Orthorhombic MgTbCo from first principles

The starting structure is that of SmPdAl (Pnma), with Sm replaced by Tb, Pd replaced by Co, and Al replaced by Mg.

VASP relaxed the atoms and the lattice in PBE, with PBE PAW potentials (Mg, Co, Tb_3), a 520 eV cutoff, Gaussian smearing of 0.1 eV and 4×7×3 k-points along the computed cell's own vectors. The spins are collinear and spin–orbit coupling is left out, so no moment has an orbital part. An atom's moment is the part within a sphere round it, so the atoms' moments needn't add up to the cell's.

Computing times, on virtual CPUs of a shared Intel Xeon server
Method | k-points | Work | Runs | Total CPU time
PBE (VASP) | 4×7×3 | 1 cell of 12 atoms, relaxed | 7 | 9.5 h
A total includes any relaxation, mostly from another method's geometry, and further runs for band edges, spin states, other properties or references, whose cells and meshes can differ.

The atoms moved far, or the cell changed much in shape, as it relaxed. So its bonds may not be those of the starting structure. The 4f electrons of Tb are frozen in the core, as in Tb³⁺, so no computed moment includes theirs. By Hund's rules the free ion has 9 μB, from spin and orbit together, and a crystal's field can lower that. The PBE formation energy is against the pure elements, each relaxed by the same method, and has no fitted corrections. In a test on known compounds, such values lay typically 0.05 eV per atom from measured enthalpies, and over 0.18 in one case of ten. It doesn't show whether the crystal is stable against other compounds.

Property | Method and value
Net spin moment of the 12-atom cell, without the 4f electrons of Tb | PBE gives 0.00 μB
Formation energy | PBE gives −0.111 eV/atom
Volume | PBE gives 19.75 Å³ per atom

In PBE the state given has no atom with a moment of 0.1 μB or more, and no gap or one of under 0.1 eV. Its spins started with sizes of 2.5 μB on Co. The crystal was first relaxed from a start with parallel spins, and two other patterns of signs were then tried at that geometry. Both ended with much the same moments as the first. An order that wasn't tried may lie lower. The relaxation kept the symmetry of the atoms and their starting spins. Any distortions of under 0.02 Å were then averaged out.

The crystal is orthorhombic, Pnma (No. 62), with a = 7.024 Å, b = 3.903 Å, c = 8.644 Å. These and the sites are of the conventional cell, and the computed one has 12 atoms.

Element | Site | Position | Spin moment in PBE, without the 4f electrons of Tb (μB)
Mg | 4c | 0.1404, 1/4, 0.9462 | 0.00
Co | 4c | 0.2432, 3/4, 0.1428 | 0.00
Tb | 4c | 0.0311, 1/4, 0.3226 | 0.00